Relaxed structures: HfGeO4

In strained HfGeO4, one Ge atom in 4 was replaced by B, Ga or Sb. All runs used one cell of 24 atoms, in which the atoms and the lattice normal to the strained plane relaxed.

B substituting for Ge in HfGeO4 (Cmmm), under -0.8% of biaxial strain in the (010) plane (on the ordered crystal's own axes), 1 in 4, relaxed in PBEsol (Quantum ESPRESSO):
24
Lattice="0 -6.4474 -0.0554 0.1229 0.0569 6.7418 -6.0993 3.1953 -3.4552" pbc="T T T"
Hf -6.098 3.155 -3.444
O -5.59 0.072 -2.114
O -3.208 -3.26 -1.46
O -6.019 3.18 -1.349
Ge -1.73 -3.273 -0.366
O -1.509 -5.112 -0.097
Ge -4.62 -3.256 -0.145
O -1.541 -1.444 -0.128
O -4.537 -1.401 -0.006
Hf -3.03 -0.055 0.097
O -4.518 1.332 0.051
O -3.008 -3.261 1.039
O -2.67 -0.059 1.987
O -4.537 -1.996 3.047
Hf -2.994 -3.112 3.105
O -1.465 -4.548 3.173
Hf 0.047 -3.234 3.344
O -1.453 -1.839 3.333
Ge -1.474 0.047 3.332
O -4.378 1.779 3.361
B -4.295 0.616 4.137
O -0.009 0.004 4.596
O -3.024 0.143 4.579
O -0.188 -3.218 5.338

Ga substituting for Ge in HfGeO4 (Cmmm), under -0.8% of biaxial strain in the (010) plane (on the ordered crystal's own axes), 1 in 4, relaxed in PBEsol (Quantum ESPRESSO):
{"group": "Immm", "cell": {"a": 6.447, "b": 6.65, "c": 12.076}, "sites": [["Ga", "2d", 0, 0.5, 0], ["Ge", "2b", 0, 0.5, 0.5], ["Ge", "4j", 0, 0.5, 0.2504], ["Hf", "4i", 0, 0, 0.1257], ["Hf", "4i", 0, 0, 0.376], ["O", "4e", 0.2095, 0, 0], ["O", "4f", 0.206, 0, 0.5], ["O", "8l", 0, 0.3107, 0.1333], ["O", "8l", 0, 0.3155, 0.3764], ["O", "8m", 0.2106, 0, 0.25]]}

Sb substituting for Ge in HfGeO4 (Cmmm), under -0.8% of biaxial strain in the (010) plane (on the ordered crystal's own axes), 1 in 4, relaxed in PBEsol (Quantum ESPRESSO):
{"group": "Immm", "cell": {"a": 6.447, "b": 6.706, "c": 12.076}, "sites": [["Ge", "2b", 0, 0.5, 0.5], ["Ge", "4j", 0, 0.5, 0.2576], ["Hf", "4i", 0, 0, 0.1255], ["Hf", "4i", 0, 0, 0.3716], ["O", "4e", 0.2082, 0, 0], ["O", "4f", 0.1966, 0, 0.5], ["O", "8l", 0, 0.3099, 0.1367], ["O", "8l", 0, 0.3142, 0.3782], ["O", "8m", 0.2119, 0, 0.249], ["Sb", "2d", 0, 0.5, 0]]}
